Relaxed structures: CrB2

Biaxial strain was applied to CrB2 in the (0001) plane. Positive strain is tensile. The atoms and the rest of the lattice relaxed, so that the only stress is the imposed one.

CrB2 (P6/mmm), -1.5% biaxial strain in the (0001) plane, spin-polarized, relaxed in PBEsol (VASP) (doubtful):
{"group": "P6/mmm", "cell": {"a": 2.912, "c": 2.99}, "sites": [["B", "2d", "1/3", "2/3", 0.5], ["Cr", "1a", 0, 0, 0]]}

CrB2 (P6/mmm), -1.5% biaxial strain in the (0001) plane, spin-polarized, relaxed in BEEF-vdW (VASP):
{"group": "P6/mmm", "cell": {"a": 2.92, "c": 3.052}, "sites": [["B", "2d", "1/3", "2/3", 0.5], ["Cr", "1a", 0, 0, 0]]}

CrB2 (P6/mmm), -1.5% biaxial strain in the (0001) plane, spin-polarized, relaxed in LDA (GPAW):
{"group": "P6/mmm", "cell": {"a": 2.902, "c": 2.916}, "sites": [["B", "2d", "1/3", "2/3", 0.5], ["Cr", "1a", 0, 0, 0]]}

CrB2 (P6/mmm), -1.5% biaxial strain in the (0001) plane, spin-polarized, relaxed in r2SCAN (VASP) (doubtful):
{"group": "P6/mmm", "cell": {"a": 2.939, "c": 3.085}, "sites": [["B", "2d", "1/3", "2/3", 0.5], ["Cr", "1a", 0, 0, 0]]}

CrB2 (P6/mmm), +1.5% biaxial strain in the (0001) plane, spin-polarized, relaxed in PBEsol (VASP) (doubtful):
{"group": "P6/mmm", "cell": {"a": 3.0, "c": 2.853}, "sites": [["B", "2d", "1/3", "2/3", 0.5], ["Cr", "1a", 0, 0, 0]]}

CrB2 (P6/mmm), +1.5% biaxial strain in the (0001) plane, spin-polarized, relaxed in BEEF-vdW (VASP) (doubtful):
{"group": "P6/mmm", "cell": {"a": 3.009, "c": 3.008}, "sites": [["B", "2d", "1/3", "2/3", 0.5], ["Cr", "1a", 0, 0, 0]]}

CrB2 (P6/mmm), +1.5% biaxial strain in the (0001) plane, spin-polarized, relaxed in LDA (GPAW):
{"group": "P6/mmm", "cell": {"a": 2.99, "c": 2.817}, "sites": [["B", "2d", "1/3", "2/3", 0.5], ["Cr", "1a", 0, 0, 0]]}

CrB2 (P6/mmm), +1.5% biaxial strain in the (0001) plane, spin-polarized, relaxed in r2SCAN (VASP) (doubtful):
{"group": "P6/mmm", "cell": {"a": 3.029, "c": 3.039}, "sites": [["B", "2d", "1/3", "2/3", 0.5], ["Cr", "1a", 0, 0, 0]]}

CrB2 (P6/mmm), +3% biaxial strain in the (0001) plane, spin-polarized, relaxed in PBEsol (VASP) (doubtful):
{"group": "P6/mmm", "cell": {"a": 3.045, "c": 2.812}, "sites": [["B", "2d", "1/3", "2/3", 0.5], ["Cr", "1a", 0, 0, 0]]}

CrB2 (P6/mmm), +3% biaxial strain in the (0001) plane, spin-polarized, relaxed in BEEF-vdW (VASP) (doubtful):
{"group": "P6/mmm", "cell": {"a": 3.053, "c": 2.987}, "sites": [["B", "2d", "1/3", "2/3", 0.5], ["Cr", "1a", 0, 0, 0]]}

CrB2 (P6/mmm), +3% biaxial strain in the (0001) plane, spin-polarized, relaxed in LDA (GPAW):
{"group": "P6/mmm", "cell": {"a": 3.034, "c": 2.781}, "sites": [["B", "2d", "1/3", "2/3", 0.5], ["Cr", "1a", 0, 0, 0]]}

CrB2 (P6/mmm), +3% biaxial strain in the (0001) plane, spin-polarized, relaxed in r2SCAN (VASP) (doubtful):
{"group": "P6/mmm", "cell": {"a": 3.074, "c": 3.017}, "sites": [["B", "2d", "1/3", "2/3", 0.5], ["Cr", "1a", 0, 0, 0]]}

CrB2 (P6/mmm), +3% biaxial strain in the (0001) plane, other dimensions held, spin-polarized, relaxed in PBEsol (VASP) (doubtful):
{"group": "P6/mmm", "cell": {"a": 3.045, "c": 2.932}, "sites": [["B", "2d", "1/3", "2/3", 0.5], ["Cr", "1a", 0, 0, 0]]}

CrB2 (P6/mmm), +3% biaxial strain in the (0001) plane, other dimensions held, spin-polarized, relaxed in BEEF-vdW (VASP) (doubtful):
{"group": "P6/mmm", "cell": {"a": 3.053, "c": 3.029}, "sites": [["B", "2d", "1/3", "2/3", 0.5], ["Cr", "1a", 0, 0, 0]]}

CrB2 (P6/mmm), +3% biaxial strain in the (0001) plane, other dimensions held, spin-polarized, relaxed in LDA (GPAW):
{"group": "P6/mmm", "cell": {"a": 3.034, "c": 2.86}, "sites": [["B", "2d", "1/3", "2/3", 0.5], ["Cr", "1a", 0, 0, 0]]}

CrB2 (P6/mmm), +3% biaxial strain in the (0001) plane, other dimensions held, spin-polarized, relaxed in r2SCAN (VASP) (doubtful):
{"group": "P6/mmm", "cell": {"a": 3.074, "c": 3.061}, "sites": [["B", "2d", "1/3", "2/3", 0.5], ["Cr", "1a", 0, 0, 0]]}
